Relaxed structures: BaRuO3

In BaRuO3, one Ru atom in 6 (site 2 of 2) was replaced by Zn or As. All runs used one cell of 30 atoms, in which the atoms and the lattice relaxed.

Zn substituting for Ru (site 2 of 2) in BaRuO3 (R-3m), 1 in 6, relaxed in r2SCAN:
30
Lattice="-5.7629 0 0 2.8814 -4.9908 0 -2.8814 -1.6636 14.4074" pbc="T T T"
Ba -2.881 -4.991 0.217
Zn -2.881 -1.664 0.973
Ba 0 -3.327 2.427
O -2.881 -3.223 2.482
O -4.232 -0.884 2.482
O -1.531 -0.884 2.482
Ru -2.881 -1.664 3.621
Ba -2.881 -4.991 4.623
O 0 -5.096 4.891
O -4.231 -2.443 4.891
O -1.532 -2.443 4.891
Ru -2.881 -1.664 6.103
O -2.881 -3.313 7.193
Ba 0 -3.327 7.176
O -4.309 -0.839 7.193
O -1.453 -0.839 7.193
Ru -2.881 -4.991 8.235
O -4.211 -4.223 9.502
O -1.552 -4.223 9.502
O -5.763 -1.535 9.502
Ba -2.881 -1.664 9.698
Ru -2.881 -4.991 10.784
O -4.222 -5.765 12.011
O -1.54 -5.765 12.011
O -2.881 -3.442 12.011
Ba -5.763 -3.327 12.041
Ru -2.881 -4.991 13.293
O -2.881 -6.593 14.363
O -4.269 -4.189 14.363
O -1.493 -4.189 14.363

Zn substituting for Ru (site 2 of 2) in BaRuO3 (R-3m), 1 in 6, relaxed in PBEsol:
30
Lattice="-5.7044 0 0 2.8522 -4.9402 0 -2.8522 -1.6467 14.3872" pbc="T T T"
Ba -2.852 -4.94 0.262
Zn -2.852 -1.647 0.991
Ba 0 -3.293 2.41
O -2.852 -3.208 2.479
O -4.204 -0.866 2.479
O -1.5 -0.866 2.479
Ru -2.852 -1.647 3.62
Ba -2.852 -4.94 4.603
O 0 -5.034 4.887
O -4.197 -2.423 4.887
O -1.508 -2.423 4.887
Ru -2.852 -1.647 6.099
O -2.852 -3.279 7.18
Ba 0 -3.293 7.156
O -4.266 -0.831 7.18
O -1.439 -0.831 7.18
Ru -2.852 -4.94 8.217
O -4.176 -4.176 9.477
O -1.529 -4.176 9.477
O -5.704 -1.528 9.477
Ba -2.852 -1.647 9.691
Ru -2.852 -4.94 10.757
O -4.185 -5.71 11.985
O -1.519 -5.71 11.985
O -2.852 -3.401 11.985
Ba -5.704 -3.293 12.074
Ru -2.852 -4.94 13.265
O -2.852 -6.53 14.343
O -4.229 -4.145 14.343
O -1.475 -4.145 14.343

Zn substituting for Ru (site 2 of 2) in BaRuO3 (R-3m), 1 in 6, relaxed in HSE06:
30
Lattice="-5.7505 0 0 2.8753 -4.9801 0 -2.8753 -1.66 14.4086" pbc="T T T"
Ba -2.875 -4.98 0.262
Zn -2.875 -1.66 0.979
Ba 0 -3.32 2.382
O -2.875 -3.207 2.502
O -4.215 -0.886 2.502
O -1.535 -0.886 2.502
Ru -2.875 -1.66 3.645
Ba -2.875 -4.98 4.586
O 0 -5.1 4.898
O -4.209 -2.43 4.898
O -1.542 -2.43 4.898
Ru -2.875 -1.66 6.091
O -2.875 -3.295 7.209
Ba 0 -3.32 7.161
O -4.291 -0.843 7.209
O -1.459 -0.843 7.209
Ru -2.875 -4.98 8.204
O -4.158 -4.24 9.494
O -1.593 -4.24 9.494
O -5.751 -1.481 9.494
Ba -2.875 -1.66 9.674
Ru -2.875 -4.98 10.822
O -4.215 -5.754 12.01
O -1.536 -5.754 12.01
O -2.875 -3.433 12.01
Ba -5.751 -3.32 12.106
Ru -2.875 -4.98 13.253
O -2.875 -6.564 14.344
O -4.247 -4.188 14.344
O -1.503 -4.188 14.344

As substituting for Ru (site 2 of 2) in BaRuO3 (R-3m), 1 in 6, relaxed in r2SCAN:
30
Lattice="-5.7319 0 0 2.866 -4.964 0 -2.866 -1.6547 14.4322" pbc="T T T"
O -4.2 -2.425 0.055
O -1.532 -2.425 0.055
O -2.866 -0.114 0.055
As -2.866 -1.655 1.006
O -2.866 -3.106 2.24
O -4.123 -0.929 2.24
O -1.609 -0.929 2.24
Ba 0 -3.309 2.457
Ru -2.866 -1.655 3.663
Ba -2.866 -4.964 4.771
O 0 -5.049 4.905
O -4.225 -2.439 4.905
O -1.507 -2.439 4.905
Ru -2.866 -1.655 6.121
Ba -5.732 -3.309 7.246
O -2.866 -3.292 7.224
O -4.284 -0.836 7.224
O -1.448 -0.836 7.224
Ru -2.866 -4.964 8.294
O -4.195 -4.197 9.571
O -1.537 -4.197 9.571
O -5.732 -1.535 9.571
Ba -2.866 -1.655 9.701
Ru -2.866 -4.964 10.854
Ba -5.732 -3.309 11.94
O -4.224 -5.748 12.104
O -1.508 -5.748 12.104
O -2.866 -3.395 12.104
Ru -2.866 -4.964 13.305
Ba -2.866 -1.655 14.397

As substituting for Ru (site 2 of 2) in BaRuO3 (R-3m), 1 in 6, relaxed in PBEsol:
30
Lattice="-5.6699 0 0 2.8349 -4.9103 0 -2.8349 -1.6368 14.4225" pbc="T T T"
O -4.175 -2.41 0.048
O -1.495 -2.41 0.048
O -2.835 -0.09 0.048
As -2.835 -1.637 1.007
O -2.835 -3.087 2.24
O -4.091 -0.912 2.24
O -1.579 -0.912 2.24
Ba 0 -3.274 2.455
Ru -2.835 -1.637 3.653
Ba -2.835 -4.91 4.799
O 0 -4.991 4.906
O -4.182 -2.415 4.906
O -1.488 -2.415 4.906
Ru -2.835 -1.637 6.124
O -2.835 -3.256 7.225
O -4.237 -0.827 7.225
O -1.432 -0.827 7.225
Ba -5.67 -3.274 7.253
Ru -2.835 -4.91 8.294
O -4.164 -4.143 9.562
O -1.506 -4.143 9.562
O -5.67 -1.534 9.562
Ba -2.835 -1.637 9.679
Ru -2.835 -4.91 10.837
Ba -5.67 -3.274 11.922
O -4.184 -5.689 12.095
O -1.486 -5.689 12.095
O -2.835 -3.353 12.095
Ru -2.835 -4.91 13.298
Ba -2.835 -1.637 14.367

As substituting for Ru (site 2 of 2) in BaRuO3 (R-3m), 1 in 6, relaxed in HSE06:
30
Lattice="-5.7223 0 0 2.8612 -4.9557 0 -2.8612 -1.6519 14.3791" pbc="T T T"
O -4.19 -2.419 0.066
O -1.532 -2.419 0.066
O -2.861 -0.118 0.066
As -2.861 -1.652 1.018
O -2.861 -3.09 2.247
O -4.106 -0.933 2.247
O -1.616 -0.933 2.247
Ba 0 -3.304 2.413
Ru -2.861 -1.652 3.669
Ba -2.861 -4.956 4.707
O 0 -5.044 4.898
O -4.215 -2.434 4.898
O -1.507 -2.434 4.898
Ru -2.861 -1.652 6.084
O -2.861 -3.287 7.199
Ba 0 -3.304 7.159
O -4.277 -0.834 7.199
O -1.445 -0.834 7.199
Ru -2.861 -4.956 8.22
O -4.133 -4.221 9.515
O -1.589 -4.221 9.515
O -5.722 -1.468 9.515
Ba -2.861 -1.652 9.705
Ru -2.861 -4.956 10.862
O -4.229 -5.746 12.047
O -1.493 -5.746 12.047
O -2.861 -3.376 12.047
Ba -5.722 -3.304 11.971
Ru -2.861 -4.956 13.238
Ba -2.861 -1.652 14.342
